Relaxed structures: HfSe3

In HfSe3, one Se atom in 24 (site 2 of 3) was replaced by Al, Te or Bi. All runs used one cell of 32 atoms, in which the atoms and the lattice relaxed.

HfSe3 (P21/m), relaxed in r2SCAN+D3(BJ):
{"group": "P2_1/m", "cell": {"a": 5.398, "b": 3.725, "c": 9.457, "beta": 97.54}, "sites": [["Hf", "2e", 0.2144, 0.25, 0.3435], ["Se", "2e", 0.0461, 0.25, 0.8256], ["Se", "2e", 0.2626, 0.75, 0.553], ["Se", "2e", 0.3888, 0.75, 0.169]]}

HfSe3 (P21/m), relaxed in r2SCAN+D3(BJ)-ATM:
{"group": "P2_1/m", "cell": {"a": 5.41, "b": 3.729, "c": 9.51, "beta": 97.54}, "sites": [["Hf", "2e", 0.2145, 0.25, 0.3443], ["Se", "2e", 0.0451, 0.25, 0.8244], ["Se", "2e", 0.2625, 0.75, 0.5526], ["Se", "2e", 0.389, 0.75, 0.1711]]}

Al substituting for Se (site 2 of 3) in HfSe3 (P21/m), 1 in 24, relaxed in r2SCAN+D3(BJ):
32
Lattice="5.265 7.4488 0.1801 5.265 -7.4488 0.1801 -4.3561 0 -9.4746" pbc="T T T"
Se 0.721 -2.821 -7.76
Se -2.03 0.908 -7.849
Se 3.268 1.016 -7.79
Se 3.268 4.571 -7.79
Se 3.235 -2.77 -7.669
Se 0.679 0.906 -7.685
Se 0.679 4.68 -7.685
Se 5.986 0.959 -7.58
Hf 1.921 -4.655 -6.173
Hf 1.863 -1 -6.14
Hf 1.861 2.793 -6.125
Hf 1.863 6.587 -6.14
Se -0.812 -1.079 -5.244
Se 4.453 -0.783 -5.064
Se 4.483 -4.655 -5.005
Se 4.488 2.793 -4.965
Se 1.796 0.925 -4.173
Se 1.796 4.662 -4.173
Se 1.811 -2.829 -4.14
Se 7.076 0.967 -3.96
Hf -0.856 0.757 -3.366
Hf 4.409 -2.619 -3.186
Hf 4.374 0.997 -2.923
Hf 4.374 4.59 -2.923
Se 2.851 2.793 -1.659
Se 0.342 -0.909 -1.632
Se 3.088 -0.971 -1.529
Se 5.607 -0.954 -1.452
Se 4.492 -4.655 -1.378
Se 8.353 -0.891 -1.349
Se 5.649 2.793 -1.266
Al 7.689 2.793 -0.059

Al substituting for Se (site 2 of 3) in HfSe3 (P21/m), 1 in 24, relaxed in rVV10:
32
Lattice="5.3723 7.5502 0.2108 5.3723 -7.5502 0.2108 -4.4952 0 -9.6163" pbc="T T T"
Se -2.082 0.919 -7.974
Se 0.724 -2.86 -7.862
Se 3.32 1.033 -7.879
Se 3.32 4.63 -7.879
Se 3.29 -2.806 -7.763
Se 0.68 0.91 -7.773
Se 0.68 4.753 -7.773
Se 6.097 0.973 -7.651
Hf 1.944 -4.719 -6.25
Hf 1.886 -1.019 -6.209
Hf 1.877 2.831 -6.194
Hf 1.886 6.682 -6.209
Se -0.852 -1.097 -5.319
Se 4.521 -0.79 -5.108
Se 4.546 -4.719 -5.046
Se 4.554 2.831 -5.003
Se 1.819 -2.873 -4.174
Se 1.801 0.937 -4.207
Se 1.801 4.725 -4.207
Se 7.191 0.985 -3.963
Hf -0.909 0.759 -3.411
Hf 4.464 -2.647 -3.2
Hf 4.426 1.01 -2.93
Hf 4.426 4.653 -2.93
Se 0.298 -0.926 -1.634
Se 2.876 2.831 -1.638
Se 3.101 -0.987 -1.523
Se 4.617 -4.719 -1.375
Se 5.67 -0.962 -1.424
Se 8.473 -0.9 -1.312
Se 5.699 2.831 -1.223
Al 7.846 2.831 -0.073

Al substituting for Se (site 2 of 3) in HfSe3 (P21/m), 1 in 24, relaxed in r2SCAN+D3(BJ)-ATM:
32
Lattice="5.2721 7.4601 0.1819 5.2721 -7.4601 0.1819 -4.3642 0 -9.5056" pbc="T T T"
Se -2.037 0.909 -7.867
Se 0.723 -2.826 -7.775
Se 3.268 1.021 -7.813
Se 3.268 4.574 -7.813
Se 3.236 -2.774 -7.685
Se 0.682 0.908 -7.701
Se 0.682 4.687 -7.701
Se 5.996 0.961 -7.593
Hf 1.923 -4.663 -6.186
Hf 1.866 -1.003 -6.154
Hf 1.866 6.598 -6.154
Hf 1.864 2.798 -6.14
Se -0.814 -1.08 -5.26
Se 4.458 -0.785 -5.078
Se 4.489 -4.663 -5.018
Se 4.494 2.798 -4.977
Se 1.814 -2.833 -4.155
Se 1.798 0.925 -4.189
Se 1.798 4.67 -4.189
Se 7.086 0.968 -3.973
Hf -0.858 0.758 -3.381
Hf 4.414 -2.623 -3.199
Hf 4.379 0.999 -2.935
Hf 4.379 4.596 -2.935
Se 2.857 2.798 -1.672
Se 0.339 -0.91 -1.646
Se 3.094 -0.972 -1.542
Se 5.611 -0.955 -1.464
Se 4.49 -4.663 -1.388
Se 8.366 -0.893 -1.36
Se 5.654 2.798 -1.268
Al 7.696 2.798 -0.06

Te substituting for Se (site 2 of 3) in HfSe3 (P21/m), 1 in 24, relaxed in r2SCAN+D3(BJ):
32
Lattice="5.4061 7.4686 -0.0103 5.4061 -7.4686 -0.0103 -4.1488 0 -9.4273" pbc="T T T"
Se 0.782 -2.796 -7.773
Se 3.135 -2.804 -7.834
Se -2.271 0.937 -7.824
Se 0.78 0.934 -7.784
Se 3.133 0.928 -7.82
Se 6.188 0.929 -7.783
Se 0.78 4.668 -7.784
Se 3.133 4.674 -7.82
Hf 1.98 -4.668 -6.191
Hf 1.981 -0.937 -6.194
Hf 7.387 -0.93 -6.205
Hf 1.971 2.801 -6.193
Se 4.667 -4.668 -5.215
Se -0.721 -0.936 -5.22
Se 4.685 -0.932 -5.23
Se 4.672 2.801 -5.234
Se 1.985 -2.799 -4.232
Se 1.983 0.928 -4.239
Se 7.392 0.932 -4.243
Se 1.983 4.674 -4.239
Hf 4.687 -2.784 -3.26
Hf 4.681 0.938 -3.27
Hf 4.681 4.663 -3.27
Hf -0.719 0.917 -3.25
Se 5.985 -4.668 -1.793
Se 8.918 -0.97 -1.662
Se 3.512 -0.897 -1.651
Se 5.868 -0.925 -1.656
Se 5.905 2.801 -1.737
Se 0.461 -0.942 -1.646
Se 3.533 2.801 -1.591
Te 3.478 -4.668 -1.327

Te substituting for Se (site 2 of 3) in HfSe3 (P21/m), 1 in 24, relaxed in rVV10:
32
Lattice="5.485 7.5705 0.0004 5.485 -7.5705 0.0004 -4.2281 0 -9.5114" pbc="T T T"
Se 3.187 -2.844 -7.923
Se 0.768 0.947 -7.856
Se 3.185 0.938 -7.904
Se -2.298 0.951 -7.924
Se 0.768 4.731 -7.856
Se 3.185 4.74 -7.904
Se 0.77 -2.835 -7.843
Se 6.255 0.942 -7.843
Hf 2.004 -4.732 -6.255
Hf 2.003 -0.951 -6.259
Hf 7.488 -0.941 -6.259
Hf 1.995 2.839 -6.259
Se 4.727 -4.732 -5.252
Se -0.741 -0.949 -5.268
Se 4.744 -0.943 -5.267
Se 4.73 2.839 -5.27
Se 2.006 -2.837 -4.258
Se 2.003 0.939 -4.266
Se 7.491 0.945 -4.258
Se 2.003 4.739 -4.266
Hf 4.745 -2.82 -3.261
Hf -0.74 0.927 -3.261
Hf 4.734 0.951 -3.267
Hf 4.734 4.727 -3.267
Se 6.077 -4.732 -1.792
Se 5.989 2.839 -1.726
Se 0.47 -0.955 -1.644
Se 9.024 -0.981 -1.628
Se 3.539 -0.911 -1.628
Se 5.955 -0.938 -1.644
Se 3.556 2.839 -1.563
Te 3.514 -4.732 -1.299

Te substituting for Se (site 2 of 3) in HfSe3 (P21/m), 1 in 24, relaxed in r2SCAN+D3(BJ)-ATM:
32
Lattice="5.417 7.4781 -0.0089 5.417 -7.4781 -0.0089 -4.1597 0 -9.4841" pbc="T T T"
Se 3.141 -2.808 -7.859
Se -2.276 0.938 -7.85
Se 0.787 -2.8 -7.805
Se 0.784 0.935 -7.816
Se 3.139 0.93 -7.846
Se 6.204 0.93 -7.814
Se 0.784 4.673 -7.816
Se 3.139 4.679 -7.846
Hf 1.982 -4.674 -6.219
Hf 1.983 -0.938 -6.223
Hf 7.4 -0.932 -6.231
Hf 1.974 2.804 -6.221
Se 4.694 -0.933 -5.256
Se 4.679 2.804 -5.261
Se 4.675 -4.674 -5.24
Se -0.723 -0.936 -5.247
Se 1.987 -2.802 -4.261
Se 1.985 0.929 -4.267
Se 7.405 0.933 -4.269
Se 1.985 4.679 -4.267
Hf 4.694 -2.787 -3.286
Hf -0.723 0.918 -3.278
Hf 4.689 0.939 -3.297
Hf 4.689 4.669 -3.297
Se 5.991 -4.674 -1.818
Se 5.913 2.804 -1.763
Se 8.933 -0.972 -1.691
Se 0.453 -0.942 -1.667
Se 3.516 -0.897 -1.683
Se 5.87 -0.927 -1.676
Se 3.546 2.804 -1.615
Te 3.489 -4.674 -1.344

Bi substituting for Se (site 2 of 3) in HfSe3 (P21/m), 1 in 24, relaxed in r2SCAN+D3(BJ):
32
Lattice="5.279 7.4085 -0.04 5.279 -7.4085 -0.04 -4.0038 0 -9.4963" pbc="T T T"
Se 0.711 -2.784 -7.894
Se 3.227 -2.765 -7.923
Se -2.052 0.913 -7.883
Se 0.701 0.911 -7.873
Se 3.215 0.924 -7.902
Se 5.99 0.932 -7.934
Se 0.701 4.645 -7.873
Se 3.215 4.632 -7.902
Hf 1.991 -4.63 -6.354
Hf 7.258 -0.908 -6.363
Hf 1.979 -0.944 -6.323
Hf 1.954 2.778 -6.325
Se 4.602 -4.63 -5.327
Se -0.653 -1.02 -5.297
Se 4.626 -0.832 -5.337
Se 4.619 2.778 -5.256
Se 7.265 0.962 -4.36
Se 1.986 -2.814 -4.32
Se 1.981 0.911 -4.336
Se 1.981 4.645 -4.336
Hf 4.628 -2.665 -3.459
Hf -0.651 0.813 -3.419
Hf 4.59 0.953 -3.249
Hf 4.59 4.603 -3.249
Se 5.596 -4.63 -1.872
Se 5.867 -0.925 -1.762
Se 3.358 -1.087 -1.68
Se 0.588 -0.927 -1.722
Se 8.637 -0.765 -1.72
Se 3.287 2.778 -1.701
Se 5.857 2.778 -1.697
Bi 3.221 -4.63 -0.573

Bi substituting for Se (site 2 of 3) in HfSe3 (P21/m), 1 in 24, relaxed in rVV10:
32
Lattice="5.3946 7.5062 -0.0383 5.3946 -7.5062 -0.0383 -4.0955 0 -9.6036" pbc="T T T"
Se 0.731 -2.822 -7.996
Se 3.303 -2.797 -8.024
Se -2.091 0.921 -7.986
Se 0.717 0.92 -7.97
Se 3.286 0.935 -7.996
Se 6.126 0.946 -8.034
Se 0.717 4.709 -7.97
Se 3.286 4.694 -7.996
Hf 2.042 -4.691 -6.437
Hf 2.025 -0.958 -6.396
Hf 1.993 2.815 -6.402
Hf 2.025 6.588 -6.396
Se 4.7 -4.691 -5.386
Se -0.665 -1.037 -5.362
Se 4.729 -0.839 -5.4
Se 4.72 2.815 -5.316
Se 2.03 -2.855 -4.361
Se 2.022 0.921 -4.378
Se 7.424 0.978 -4.399
Se 2.022 4.709 -4.378
Hf 4.723 -2.69 -3.49
Hf -0.672 0.814 -3.452
Hf 4.68 0.969 -3.275
Hf 4.68 4.66 -3.275
Se 5.721 -4.691 -1.9
Se 5.984 -0.93 -1.764
Se 3.423 -1.105 -1.678
Se 0.59 -0.946 -1.725
Se 8.817 -0.772 -1.716
Se 3.35 2.815 -1.696
Se 5.976 2.815 -1.712
Bi 3.294 -4.691 -0.582

Bi substituting for Se (site 2 of 3) in HfSe3 (P21/m), 1 in 24, relaxed in r2SCAN+D3(BJ)-ATM:
32
Lattice="5.2872 7.4213 -0.0387 5.2872 -7.4213 -0.0387 -4.0128 0 -9.5484" pbc="T T T"
Se 6.003 0.935 -7.962
Se 0.715 -2.79 -7.924
Se 3.23 -2.769 -7.947
Se -2.057 0.914 -7.908
Se 0.705 0.913 -7.9
Se 3.218 0.928 -7.929
Se 3.218 4.638 -7.929
Se 0.705 4.653 -7.9
Hf 1.994 -4.638 -6.381
Hf 7.269 -0.91 -6.389
Hf 1.956 2.783 -6.351
Hf 1.981 -0.945 -6.35
Se 4.608 -4.638 -5.352
Se 4.632 -0.831 -5.362
Se -0.655 -1.024 -5.323
Se 4.627 2.783 -5.28
Se 1.982 0.913 -4.363
Se 7.276 0.964 -4.386
Se 1.982 4.653 -4.363
Se 1.989 -2.819 -4.347
Hf 4.633 -2.667 -3.486
Hf -0.654 0.812 -3.447
Hf 4.598 0.958 -3.272
Hf 4.598 4.608 -3.272
Se 5.581 -4.638 -1.891
Se 5.871 -0.927 -1.787
Se 3.366 -1.089 -1.704
Se 0.584 -0.928 -1.748
Se 8.654 -0.767 -1.743
Se 3.29 2.783 -1.733
Se 5.869 2.783 -1.713
Bi 3.217 -4.638 -0.572
